Relaxed structures: BPO4

In BPO4, one P atom in 5 was replaced by Si, Ge or Sn. All runs used one cell of 30 atoms, in which the atoms and the lattice relaxed.

Si substituting for P in BPO4 (I-4), 1 in 5, spin-polarized, relaxed in PBE (VASP):
{"group": "I-4", "cell": {"a": 10.004, "c": 6.8}, "sites": [["B", "2d", 0, 0.5, 0.75], ["B", "8g", 0.0999, 0.2036, 0.2567], ["O", "8g", 0.0033, 0.1321, 0.1391], ["O", "8g", 0.0326, 0.3031, 0.3835], ["O", "8g", 0.0694, 0.3991, 0.8713], ["O", "8g", 0.1041, 0.8265, 0.6242], ["O", "8g", 0.1969, 0.2753, 0.1307], ["P", "8g", 0.0992, 0.6973, 0.5012], ["Si", "2a", 0, 0, 0]]}

Ge substituting for P in BPO4 (I-4), 1 in 5, spin-polarized, relaxed in PBE (VASP):
{"group": "I-4", "cell": {"a": 10.01, "c": 6.823}, "sites": [["B", "2d", 0, 0.5, 0.75], ["B", "8g", 0.0998, 0.2076, 0.2595], ["Ge", "2a", 0, 0, 0], ["O", "8g", 0.004, 0.8545, 0.1447], ["O", "8g", 0.0374, 0.3047, 0.3951], ["O", "8g", 0.068, 0.398, 0.8699], ["O", "8g", 0.1043, 0.8247, 0.6304], ["O", "8g", 0.1964, 0.2799, 0.1324], ["P", "8g", 0.0975, 0.6966, 0.5049]]}

Sn substituting for P in BPO4 (I-4), 1 in 5, spin-polarized, relaxed in PBE (VASP):
{"group": "I-4", "cell": {"a": 10.123, "c": 6.851}, "sites": [["B", "2d", 0, 0.5, 0.75], ["B", "8g", 0.1019, 0.2162, 0.2667], ["O", "8g", 0.0039, 0.837, 0.153], ["O", "8g", 0.0442, 0.3056, 0.4144], ["O", "8g", 0.067, 0.398, 0.8685], ["O", "8g", 0.1084, 0.8207, 0.6362], ["O", "8g", 0.196, 0.2909, 0.1402], ["P", "8g", 0.0947, 0.6952, 0.509], ["Sn", "2a", 0, 0, 0]]}
